Relaxed structures: ZnS

In ZnS, one S atom in 24 (site 1 of 4) was replaced by Cl, Se or Te. All runs used one cell of 48 atoms, in which the atoms and the lattice relaxed.

Cl substituting for S (site 1 of 4) in ZnS (P63mc), 1 in 24, relaxed in PBE (VASP):
{"group": "P31m", "cell": {"a": 6.702, "c": 25.341}, "sites": [["Cl", "1a", 0, 0, 0.5924], ["S", "1a", 0, 0, 0.094], ["S", "2b", "1/3", "2/3", 0.0939], ["S", "2b", "1/3", "2/3", 0.5924], ["S", "3c", 0, 0.3333, 0.8459], ["S", "3c", 0, 0.3334, 0.2179], ["S", "3c", 0, 0.3359, 0.4668], ["S", "3c", 0, "2/3", 0.97], ["S", "3c", 0, 0.6675, 0.3423], ["S", "3c", 0, 0.668, 0.7208], ["Zn", "1a", 0, 0, 0.0009], ["Zn", "1a", 0, 0, 0.4897], ["Zn", "2b", "1/3", "2/3", 0.0009], ["Zn", "2b", "1/3", "2/3", 0.498], ["Zn", "3c", 0, 0.3334, 0.1244], ["Zn", "3c", 0, 0.3349, 0.3723], ["Zn", "3c", 0, 0.3352, 0.7531], ["Zn", "3c", 0, 0.6403, 0.6291], ["Zn", "3c", 0, 0.6666, 0.8771], ["Zn", "3c", 0, 0.6668, 0.2483]]}

Se substituting for S (site 1 of 4) in ZnS (P63mc), 1 in 24, relaxed in PBE (VASP):
{"group": "P31m", "cell": {"a": 6.681, "c": 25.222}, "sites": [["S", "1a", 0, 0, 0.9062], ["S", "2b", "1/3", "2/3", 0.4065], ["S", "2b", "1/3", "2/3", 0.9062], ["S", "3c", 0, 0.3325, 0.657], ["S", "3c", 0, 0.3334, 0.0307], ["S", "3c", 0, 0.3348, 0.28], ["S", "3c", 0, 0.6646, 0.5325], ["S", "3c", 0, 0.6665, 0.7818], ["S", "3c", 0, 0.667, 0.1552], ["Se", "1a", 0, 0, 0.4064], ["Zn", "1a", 0, 0, 0.5037], ["Zn", "1a", 0, 0, 0.9997], ["Zn", "2b", "1/3", "2/3", 0.5005], ["Zn", "2b", "1/3", "2/3", 0.9997], ["Zn", "3c", 0, 0.3331, 0.7507], ["Zn", "3c", 0, 0.3335, 0.1241], ["Zn", "3c", 0, 0.3448, 0.3734], ["Zn", "3c", 0, 0.6653, 0.626], ["Zn", "3c", 0, 0.6667, 0.8753], ["Zn", "3c", 0, 0.6673, 0.2488]]}

Te substituting for S (site 1 of 4) in ZnS (P63mc), 1 in 24, relaxed in PBE (VASP):
{"group": "P31m", "cell": {"a": 6.705, "c": 25.308}, "sites": [["S", "1a", 0, 0, 0.0938], ["S", "2b", "1/3", "2/3", 0.0938], ["S", "2b", "1/3", "2/3", 0.5932], ["S", "3c", 0, 0.3325, 0.8462], ["S", "3c", 0, 0.3336, 0.2176], ["S", "3c", 0, 0.3382, 0.4656], ["S", "3c", 0, 0.6628, 0.7219], ["S", "3c", 0, 0.6665, 0.97], ["S", "3c", 0, 0.6687, 0.3417], ["Te", "1a", 0, 0, 0.5936], ["Zn", "1a", 0, 0, 0.0005], ["Zn", "1a", 0, 0, 0.4911], ["Zn", "2b", "1/3", "2/3", 0.0006], ["Zn", "2b", "1/3", "2/3", 0.4987], ["Zn", "3c", 0, 0.3316, 0.7528], ["Zn", "3c", 0, 0.3333, 0.1243], ["Zn", "3c", 0, 0.3366, 0.3723], ["Zn", "3c", 0, 0.6387, 0.629], ["Zn", "3c", 0, 0.6662, 0.8768], ["Zn", "3c", 0, 0.6671, 0.2483]]}
